Relaxed structures: In2Sn

Films of In2Sn with (001) faces were cut to different thicknesses. Each has the bulk's composition, and bare surfaces. Indices refer to the conventional cell of the ordered crystal (C2/m). On the cubic axes of the simpler crystal in which In and Sn aren't told apart, (001) is of the type {210}. The in-plane lattice was held at the bulk's, and all atoms relaxed.

In2Sn (C2/m), relaxed in r2SCAN (VASP):
{"group": "C2/m", "cell": {"a": 10.405, "b": 4.642, "c": 6.768, "beta": 100.73}, "sites": [["In", "4i", 0.0002, 0, 0.2487], ["In", "4i", 0.1669, 0.5, 0.0824], ["Sn", "4i", 0.166, 0.5, 0.582]]}

The (001) surface of In2Sn (C2/m), 6.5 Å film, relaxed in r2SCAN (VASP):
6
Lattice="4.6422 0 0 -2.3211 5.1958 0 0 0 18.4248" pbc="T T F"
Sn 0 4.296 6.861
In 0 1.26 7.246
In 2.321 3.322 8.697
In 2.321 0.379 9.727
In 0 2.441 11.179
Sn 2.321 4.6 11.564

The (001) surface of In2Sn (C2/m), 6.5 Å film, relaxed in PBEsol (VASP):
6
Lattice="4.6185 0 0 -2.3093 5.1768 0 0 0 18.4248" pbc="T T F"
Sn 0 4.375 6.851
In 0 1.363 7.466
In 2.309 3.364 8.682
In 2.309 0.323 9.743
In 0 2.324 10.958
Sn 2.309 4.489 11.574

The (001) surface of In2Sn (C2/m), 13.0 Å film, relaxed in r2SCAN (VASP):
12
Lattice="4.6422 0 0 -2.3211 5.1958 0 0 0 24.9351" pbc="T T F"
Sn 0 4.257 6.815
In 0 1.181 7.163
In 2.321 3.159 8.599
In 2.321 0.183 9.657
In 0 2.164 10.812
Sn 2.321 4.34 11.62
Sn 2.321 1.211 13.315
In 0 3.387 14.123
In 0 0.172 15.278
In 2.321 2.391 16.336
In 0 4.369 17.772
Sn 0 1.294 18.12

The (001) surface of In2Sn (C2/m), 19.5 Å film, relaxed in r2SCAN (VASP):
18
Lattice="4.6422 0 0 -2.3211 5.1958 0 0 0 31.4455" pbc="T T F"
Sn 0 5.168 6.843
In 0 2.027 7.149
In 2.321 3.81 8.504
In 2.321 0.774 9.736
In 0 2.715 10.662
Sn 2.321 4.703 11.698
Sn 2.321 1.458 13.002
In 0 3.447 14.002
In 0 0.105 15.23
In 2.321 2.1 16.215
In 0 3.954 17.443
Sn 0 0.747 18.444
Sn 2.321 2.698 19.747
In 0 4.686 20.783
In 0 1.431 21.71
In 2.321 3.591 22.942
In 2.321 0.178 24.297
Sn 0 2.233 24.603

The (001) surface of In2Sn (C2/m), 19.5 Å film, relaxed in PBEsol (VASP):
18
Lattice="4.6185 0 0 -2.3093 5.1768 0 0 0 31.4455" pbc="T T F"
Sn 0 4.988 6.968
In 0 1.853 7.408
In 2.309 3.699 8.65
In 2.309 0.641 9.845
In 0 2.589 10.765
Sn 2.309 4.572 11.838
Sn 2.309 1.401 13.018
In 0 3.366 14.08
In 0 0.112 15.2
In 2.309 2.085 16.245
In 0 4.008 17.365
Sn 0 0.796 18.428
Sn 2.309 2.802 19.607
In 0 4.784 20.68
In 0 1.556 21.601
In 2.309 3.675 22.796
In 2.309 0.344 24.038
Sn 0 2.386 24.478
